Trigonal Sn5Si2Ge3 from first principles

Sn5Si2Ge3 was built from SnGe (R3m; itself made from Ge by substitution) by replacing 40% of the Ge by Si in an ordered pattern.

How was it computed?
The DFT code relaxed the cell in PBEsol, with the DFT code's soft PAW datasets, plane waves to 420 eV, Gaussian smearing of 0.1 eV. A copy was also relaxed with the machine-learned potential PET-OMat-S.

Computing times, on virtual CPUs of a shared Intel Xeon (Granite Rapids) server
Method | k-points | One run
PBEsol | 8×8×8 | 5.3 min on 1 CPU
PET-OMat-S | n/a | under 1 s on 1 CPU
One run is the wall time to compute the 10-atom cell from scratch, at fixed geometry with those k-points, plus any analysis of its bands, orbitals and charges, which differs between methods.

The density of states is a broadened average over interpolated bands, and can be 20% or more from the value at the Fermi level itself.

Where are the atoms?
{"space_group": "R3m (No. 160, hexagonal axes)", "abc_angstrom": [4.267, 4.267, 53.267], "angles": [90, 90, 120], "sites": [["Ge", "3a", 0, 0, 0.9997], ["Ge", "3a", 0, 0, 0.3466], ["Si", "3a", 0, 0, 0.8007], ["Ge", "3a", 0, 0, 0.1465], ["Si", "3a", 0, 0, 0.9545], ["Sn", "3a", 0, 0, 0.3962], ["Sn", "3a", 0, 0, 0.7522], ["Sn", "3a", 0, 0, 0.1962], ["Sn", "3a", 0, 0, 0.5521], ["Sn", "3a", 0, 0, 0.6051]]}

What is known of its stability?
At 0 K, PET-OMat-S finds no imaginary vibration in a supercell of 40 atoms. In PBEsol it is unstable against its elements.

What does the calculation predict?
Method | Formation energy (eV/atom) | Volume per atom (Å³) | Bulk modulus (GPa) | Density of states within 0.4 eV of E_F (states/eV per atom)
PBEsol | 0.134 | 27.99 | n/a | 0.17
PET-OMat-S | 0.140 | 29.32 | 44 | n/a

It has no band gap in PBEsol.